Computed properties of TlNiSb2 (P-4m2)

This crystal was built from InAuSb2 (P-4m2; itself made from InAlSb2 by substitution) by replacing Au by Al, then replacing In by Tl, then replacing Al by Ni.

Method
PBEsol: plane-wave DFT (VASP), gave the structure
SevenNet-l3i5: machine-learned potential, relaxed for itself
revPBE: plane-wave DFT (GPAW), relaxed for itself

Computing times, on virtual CPUs of a shared server
Method | k-points | One run
PBEsol (VASP) | 8×8×5 | not given
revPBE (GPAW) | 8×8×5 | 2.9 min on 2 CPUs
SevenNet-l3i5 | n/a | under 1 s on 1 CPU
One run is the wall time to compute the 4-atom cell from scratch, at fixed geometry with those k-points, plus any analysis of its bands, orbitals and charges, which differs between methods.

The density of states is a broadened average over interpolated bands, and can be 20% or more from the value at the Fermi level itself. PBEsol: This metal's shear constants change too much with the k-mesh or smearing to give. The properties listed below are for a state with no moment on Ni. The Fermi velocity is from interpolated bands, which at times puts it 10 to 20% too low.

Structure
data_TlNiSb2
_symmetry_space_group_name_H-M 'P-4m2'
_symmetry_Int_Tables_number 115
_cell_length_a 4.526
_cell_length_b 4.526
_cell_length_c 5.559
_cell_angle_alpha 90
_cell_angle_beta 90
_cell_angle_gamma 90
loop_
_atom_site_label
_atom_site_fract_x
_atom_site_fract_y
_atom_site_fract_z
Tl1 0.5 0.5 0.5
Sb1 0 0.5 0.1502
Ni1 0 0 0

Properties
Property | Method and value
Formation energy (eV/atom) | PBEsol gives 0.138, SevenNet-l3i5 gives 0.170, revPBE gives 0.081
Volume per atom (Å³) | PBEsol gives 28.47, SevenNet-l3i5 gives 29.08, revPBE gives 31.18
Bulk modulus (GPa) | PBEsol gives 47
Density of states at E_F (states/eV per atom) | PBEsol gives 0.42, revPBE gives 0.42
Highest phonon at Γ (cm⁻¹) | PBEsol gives 281, SevenNet-l3i5 gives 235
Mean Fermi velocity (10⁵ m/s) | PBEsol gives 4.6, revPBE gives 4.4

It has no band gap in PBEsol, and the states at the Fermi level are mainly Ni d and Sb p.

Stability
At 0 K, SevenNet-l3i5 finds a vibration that is very soft or unstable. In PBEsol it is unstable against its elements.